Relaxed structures: MgZrN2

Films of MgZrN2 with (110) faces were cut to different thicknesses. Each has the bulk's composition, and bare surfaces. The in-plane lattice was held at the bulk's, and all atoms relaxed.

MgZrN2 (I41/amd), relaxed in HSE06:
{"group": "I4_1/amd", "origin": 2, "cell": {"a": 4.44, "c": 9.201}, "sites": [["Mg", "4b", 0, 0.25, 0.375], ["N", "8e", 0, 0.25, 0.1142], ["Zr", "4a", 0, 0.25, 0.875]]}

MgZrN2 (I41/amd), relaxed in r2SCAN+rVV10:
{"group": "I4_1/amd", "origin": 2, "cell": {"a": 4.452, "c": 9.177}, "sites": [["Mg", "4b", 0, 0.25, 0.375], ["N", "8e", 0, 0.25, 0.1157], ["Zr", "4a", 0, 0.25, 0.875]]}

The (110) surface of MgZrN2 (I41/amd), 4.7 Å film, relaxed in HSE06:
12
Lattice="5.5698 -0.0139 0 -2.0175 5.1915 0 0 0 16.1404" pbc="T T F"
N 0.715 1.446 6.546
N 2.837 3.732 6.546
Mg 2.785 -0.007 6.582
Zr -1.009 2.596 6.655
Mg 0 0 8.07
N 3.642 1.309 8.07
Zr 1.776 2.589 8.07
N -0.09 3.869 8.07
Zr 2.785 -0.007 9.485
N 1.092 1.188 9.594
Mg -1.009 2.596 9.558
N 2.461 3.99 9.594

The (110) surface of MgZrN2 (I41/amd), 4.7 Å film, relaxed in PBEsol:
12
Lattice="5.551 0 0 -1.9978 5.1791 0 0 0 16.1404" pbc="T T F"
N 0.729 1.435 6.541
N 2.824 3.744 6.541
Mg 2.776 0 6.556
Zr -0.999 2.59 6.658
Mg 0 0 8.07
N 3.636 1.314 8.07
Zr 1.777 2.59 8.07
N -0.083 3.865 8.07
Zr 2.776 0 9.483
N 1.077 1.197 9.599
Mg -0.999 2.59 9.584
N 2.476 3.982 9.599

The (110) surface of MgZrN2 (I41/amd), 4.7 Å film, relaxed in r2SCAN:
12
Lattice="5.5798 -0.0057 0 -2.0135 5.2039 0 0 0 16.1404" pbc="T T F"
N 0.727 1.439 6.544
N 2.839 3.759 6.544
Mg 2.79 -0.003 6.575
Zr -1.007 2.602 6.646
Mg 0 0 8.07
N 3.655 1.315 8.07
Zr 1.783 2.599 8.07
N -0.088 3.883 8.07
Zr 2.79 -0.003 9.495
N 1.081 1.196 9.596
Mg -1.007 2.602 9.565
N 2.485 4.002 9.596

The (110) surface of MgZrN2 (I41/amd), 4.7 Å film, relaxed in r2SCAN+rVV10:
12
Lattice="5.5646 0.0001 0 -2.0026 5.1917 0 0 0 16.1404" pbc="T T F"
N 0.732 1.432 6.544
N 2.83 3.759 6.544
Mg 2.782 0 6.571
Zr -1.001 2.596 6.644
Mg 0 0 8.07
N 3.648 1.315 8.07
Zr 1.781 2.596 8.07
N -0.086 3.877 8.07
Zr 2.782 0 9.496
N 1.073 1.199 9.597
Mg -1.001 2.596 9.569
N 2.489 3.993 9.597

The (110) surface of MgZrN2 (I41/amd), 7.9 Å film, relaxed in HSE06:
20
Lattice="5.5698 -0.0139 0 -2.0175 5.1915 0 0 0 19.2808" pbc="T T F"
Mg 2.785 -0.007 6.649
N 0.734 1.432 6.561
N 2.819 3.746 6.561
Zr -1.009 2.596 6.668
Mg 0 0 8.008
N 3.64 1.321 8.034
Zr 1.776 2.589 7.965
N -0.088 3.856 8.034
Zr 2.785 -0.007 9.64
N 1.01 1.211 9.64
Mg -1.009 2.596 9.64
N 2.542 3.967 9.64
N 3.716 1.269 11.246
N -0.164 3.909 11.246
Zr 0 0 11.316
Mg 1.776 2.589 11.273
Mg 2.785 -0.007 12.632
Zr -1.009 2.596 12.613
N 0.704 1.389 12.72
N 2.848 3.788 12.72

The (110) surface of MgZrN2 (I41/amd), 7.9 Å film, relaxed in PBEsol:
20
Lattice="5.551 0 0 -1.9978 5.1791 0 0 0 19.2808" pbc="T T F"
Mg 2.776 0 6.632
N 0.745 1.422 6.557
N 2.808 3.757 6.557
Zr -0.999 2.59 6.665
Mg 0 0 8.012
N 3.639 1.327 8.04
Zr 1.777 2.59 7.974
N -0.086 3.852 8.04
Zr 2.776 0 9.64
N 0.997 1.22 9.64
Mg -0.999 2.59 9.64
N 2.556 3.959 9.64
N 3.703 1.283 11.24
N -0.15 3.896 11.24
Zr 0 0 11.307
Mg 1.777 2.59 11.269
Mg 2.776 0 12.649
Zr -0.999 2.59 12.615
N 0.718 1.382 12.724
N 2.835 3.797 12.724

The (110) surface of MgZrN2 (I41/amd), 7.9 Å film, relaxed in r2SCAN:
20
Lattice="5.5798 -0.0057 0 -2.0135 5.2039 0 0 0 19.2808" pbc="T T F"
Mg 2.79 -0.003 6.636
N 0.746 1.425 6.554
N 2.82 3.773 6.554
Zr -1.007 2.602 6.651
Mg 0 0 8.002
N 3.656 1.328 8.028
Zr 1.783 2.599 7.96
N -0.089 3.87 8.028
Zr 2.79 -0.003 9.64
N 1.006 1.221 9.64
Mg -1.007 2.602 9.64
N 2.561 3.977 9.64
Zr 0 0 11.321
N 3.72 1.284 11.252
Mg 1.783 2.599 11.279
N -0.154 3.914 11.252
Mg 2.79 -0.003 12.645
Zr -1.007 2.602 12.63
N 0.722 1.39 12.727
N 2.844 3.808 12.727

The (110) surface of MgZrN2 (I41/amd), 7.9 Å film, relaxed in r2SCAN+rVV10:
20
Lattice="5.5646 0.0001 0 -2.0026 5.1917 0 0 0 19.2808" pbc="T T F"
Mg 2.782 0 6.633
N 0.751 1.419 6.555
N 2.811 3.773 6.555
Zr -1.001 2.596 6.65
Mg 0 0 8.005
N 3.65 1.329 8.031
Zr 1.781 2.596 7.965
N -0.088 3.863 8.031
Zr 2.782 0 9.64
N 0.999 1.223 9.64
Mg -1.001 2.596 9.64
N 2.563 3.968 9.64
N 3.71 1.288 11.25
N -0.148 3.904 11.25
Zr 0 0 11.316
Mg 1.781 2.596 11.276
Mg 2.782 0 12.648
Zr -1.001 2.596 12.631
N 0.728 1.385 12.726
N 2.834 3.807 12.726

The (110) surface of MgZrN2 (I41/amd), 11.0 Å film, relaxed in HSE06:
28
Lattice="5.5698 -0.0139 0 -2.0175 5.1915 0 0 0 22.4213" pbc="T T F"
N 0.739 1.426 6.564
N 2.814 3.752 6.564
Mg 2.785 -0.007 6.665
Zr -1.009 2.596 6.668
Zr 1.776 2.589 7.94
Mg 0 0 7.989
N 3.639 1.326 8.023
N -0.087 3.851 8.023
Zr 2.785 -0.007 9.694
N 0.993 1.215 9.66
Mg -1.009 2.596 9.664
N 2.559 3.963 9.66
Zr 0 0 11.211
N 3.732 1.247 11.211
Mg 1.776 2.589 11.211
N -0.179 3.93 11.211
Zr -1.009 2.596 12.727
Mg 2.785 -0.007 12.757
N 0.776 1.364 12.761
N 2.776 3.814 12.761
Mg 0 0 14.433
N 3.624 1.305 14.398
N -0.072 3.872 14.398
Zr 1.776 2.589 14.481
Zr 2.785 -0.007 15.754
Mg -1.009 2.596 15.757
N 1.065 1.202 15.857
N 2.488 3.975 15.857

The (110) surface of MgZrN2 (I41/amd), 11.0 Å film, relaxed in PBEsol:
28
Lattice="5.551 0 0 -1.9978 5.1791 0 0 0 22.4213" pbc="T T F"
Mg 2.776 0 6.648
N 0.749 1.417 6.561
N 2.804 3.763 6.561
Zr -0.999 2.59 6.665
Mg 0 0 7.996
N 3.638 1.332 8.031
Zr 1.777 2.59 7.951
N -0.085 3.847 8.031
Zr 2.776 0 9.688
N 0.982 1.224 9.658
Mg -0.999 2.59 9.666
N 2.571 3.955 9.658
Zr 0 0 11.211
N 3.715 1.26 11.211
Mg 1.777 2.59 11.211
N -0.161 3.919 11.211
Zr -0.999 2.59 12.733
Mg 2.776 0 12.756
N 0.789 1.357 12.764
N 2.764 3.822 12.764
Mg 0 0 14.425
N 3.62 1.305 14.39
N -0.066 3.874 14.39
Zr 1.777 2.59 14.47
Zr 2.776 0 15.756
Mg -0.999 2.59 15.774
N 1.052 1.209 15.86
N 2.501 3.97 15.86

The (110) surface of MgZrN2 (I41/amd), 11.0 Å film, relaxed in r2SCAN:
28
Lattice="5.5798 -0.0057 0 -2.0135 5.2039 0 0 0 22.4213" pbc="T T F"
Mg 2.79 -0.003 6.647
N 0.751 1.419 6.551
Zr -1.007 2.602 6.644
N 2.815 3.779 6.551
Zr 1.783 2.599 7.929
Mg 0 0 7.977
N 3.655 1.334 8.01
N -0.089 3.864 8.01
Zr 2.79 -0.003 9.688
N 0.989 1.226 9.654
Mg -1.007 2.602 9.656
N 2.577 3.972 9.654
Zr 0 0 11.211
N 3.732 1.262 11.211
Mg 1.783 2.599 11.211
N -0.166 3.936 11.211
Zr -1.007 2.602 12.733
Mg 2.79 -0.003 12.765
N 0.788 1.364 12.767
N 2.779 3.834 12.767
Mg 0 0 14.444
N 3.637 1.308 14.411
N -0.071 3.89 14.411
Zr 1.783 2.599 14.492
Zr 2.79 -0.003 15.778
Mg -1.007 2.602 15.774
N 1.054 1.212 15.87
N 2.512 3.986 15.87

The (110) surface of MgZrN2 (I41/amd), 11.0 Å film, relaxed in r2SCAN+rVV10:
28
Lattice="5.5646 0.0001 0 -2.0026 5.1917 0 0 0 22.4213" pbc="T T F"
Mg 2.782 0 6.645
N 0.756 1.413 6.554
Zr -1.001 2.596 6.645
N 2.806 3.779 6.554
Zr 1.781 2.596 7.937
Mg 0 0 7.982
N 3.649 1.334 8.016
N -0.087 3.858 8.016
Zr 2.782 0 9.687
N 0.983 1.228 9.655
Mg -1.001 2.596 9.658
N 2.579 3.964 9.655
Zr 0 0 11.211
N 3.721 1.265 11.211
Mg 1.781 2.596 11.211
N -0.159 3.927 11.211
Zr -1.001 2.596 12.734
Mg 2.782 0 12.763
N 0.792 1.359 12.766
N 2.77 3.833 12.766
Mg 0 0 14.439
N 3.631 1.307 14.406
N -0.069 3.885 14.406
Zr 1.781 2.596 14.484
Zr 2.782 0 15.776
Mg -1.001 2.596 15.776
N 1.046 1.214 15.867
N 2.516 3.978 15.867

The (110) surface of MgZrN2 (I41/amd), 14.1 Å film, relaxed in HSE06:
36
Lattice="5.5698 -0.0139 0 -2.0175 5.1915 0 0 0 25.5617" pbc="T T F"
N 0.74 1.424 6.565
N 2.813 3.753 6.565
Mg 2.785 -0.007 6.667
Zr -1.009 2.596 6.668
Zr 1.776 2.589 7.934
Mg 0 0 7.983
N 3.638 1.327 8.02
N -0.086 3.851 8.02
Zr 2.785 -0.007 9.706
N 0.989 1.219 9.666
Mg -1.009 2.596 9.674
N 2.563 3.959 9.666
Zr 0 0 11.184
N 3.739 1.241 11.2
Mg 1.776 2.589 11.197
N -0.187 3.936 11.2
Mg 2.785 -0.007 12.781
N 0.794 1.359 12.781
Zr -1.009 2.596 12.781
N 2.758 3.819 12.781
Mg 0 0 14.365
N 3.606 1.333 14.361
Zr 1.776 2.589 14.378
N -0.054 3.845 14.361
Zr 2.785 -0.007 15.856
N 0.995 1.228 15.896
Mg -1.009 2.596 15.888
N 2.557 3.95 15.896
N 3.722 1.269 17.542
N -0.17 3.909 17.542
Zr 0 0 17.628
Mg 1.776 2.589 17.579
Mg 2.785 -0.007 18.894
Zr -1.009 2.596 18.894
N 0.713 1.386 18.997
N 2.839 3.792 18.997

The (110) surface of MgZrN2 (I41/amd), 14.1 Å film, relaxed in PBEsol:
36
Lattice="5.551 0 0 -1.9978 5.1791 0 0 0 25.5617" pbc="T T F"
N 0.75 1.415 6.562
N 2.803 3.764 6.562
Mg 2.776 0 6.651
Zr -0.999 2.59 6.665
Zr 1.777 2.59 7.946
Mg 0 0 7.991
N 3.637 1.333 8.028
N -0.084 3.846 8.028
Zr 2.776 0 9.699
N 0.98 1.228 9.663
Mg -0.999 2.59 9.674
N 2.574 3.951 9.663
Zr 0 0 11.186
N 3.722 1.254 11.202
Mg 1.777 2.59 11.199
N -0.169 3.925 11.202
Mg 2.776 0 12.781
N 0.805 1.352 12.781
Zr -0.999 2.59 12.781
N 2.748 3.827 12.781
Mg 0 0 14.363
N 3.605 1.334 14.36
Zr 1.777 2.59 14.375
N -0.052 3.845 14.36
Zr 2.776 0 15.862
N 0.983 1.234 15.899
Mg -0.999 2.59 15.888
N 2.57 3.945 15.899
N 3.709 1.284 17.534
N -0.155 3.895 17.534
Zr 0 0 17.616
Mg 1.777 2.59 17.57
Mg 2.776 0 18.911
Zr -0.999 2.59 18.897
N 0.726 1.381 18.999
N 2.827 3.798 18.999

The (110) surface of MgZrN2 (I41/amd), 14.1 Å film, relaxed in r2SCAN:
36
Lattice="5.5798 -0.0057 0 -2.0135 5.2039 0 0 0 25.5617" pbc="T T F"
N 0.753 1.418 6.546
N 2.814 3.78 6.546
Mg 2.79 -0.003 6.643
Zr -1.007 2.602 6.638
Zr 1.783 2.599 7.917
Mg 0 0 7.965
N 3.654 1.334 8.001
N -0.088 3.864 8.001
Zr 2.79 -0.003 9.694
N 0.985 1.23 9.655
Mg -1.007 2.602 9.66
N 2.582 3.969 9.655
Zr 0 0 11.177
N 3.74 1.256 11.194
Mg 1.783 2.599 11.191
N -0.174 3.942 11.194
Mg 2.79 -0.003 12.781
N 0.805 1.359 12.781
Zr -1.007 2.602 12.781
N 2.761 3.839 12.781
Mg 0 0 14.371
N 3.622 1.336 14.368
Zr 1.783 2.599 14.384
N -0.056 3.862 14.368
Zr 2.79 -0.003 15.868
N 0.99 1.238 15.907
Mg -1.007 2.602 15.901
N 2.576 3.96 15.907
Zr 0 0 17.645
N 3.727 1.285 17.561
Mg 1.783 2.599 17.597
N -0.16 3.913 17.561
Mg 2.79 -0.003 18.918
Zr -1.007 2.602 18.924
N 0.731 1.387 19.016
N 2.835 3.811 19.016

The (110) surface of MgZrN2 (I41/amd), 14.1 Å film, relaxed in r2SCAN+rVV10:
36
Lattice="5.5646 0.0001 0 -2.0026 5.1917 0 0 0 25.5617" pbc="T T F"
Mg 2.782 0 6.643
N 0.757 1.412 6.551
Zr -1.001 2.596 6.641
N 2.805 3.78 6.551
Zr 1.781 2.596 7.927
Mg 0 0 7.973
N 3.648 1.334 8.008
N -0.087 3.857 8.008
Zr 2.782 0 9.694
N 0.98 1.232 9.657
Mg -1.001 2.596 9.663
N 2.582 3.96 9.657
Zr 0 0 11.181
N 3.728 1.259 11.196
Mg 1.781 2.596 11.193
N -0.166 3.933 11.196
Mg 2.782 0 12.781
N 0.809 1.354 12.781
Zr -1.001 2.596 12.781
N 2.753 3.838 12.781
Mg 0 0 14.369
N 3.617 1.336 14.366
Zr 1.781 2.596 14.381
N -0.055 3.856 14.366
Zr 2.782 0 15.867
N 0.984 1.239 15.905
Mg -1.001 2.596 15.899
N 2.578 3.953 15.905
Zr 0 0 17.635
N 3.715 1.288 17.554
Mg 1.781 2.596 17.589
N -0.153 3.903 17.554
Mg 2.782 0 18.918
Zr -1.001 2.596 18.921
N 0.736 1.382 19.011
N 2.826 3.81 19.011
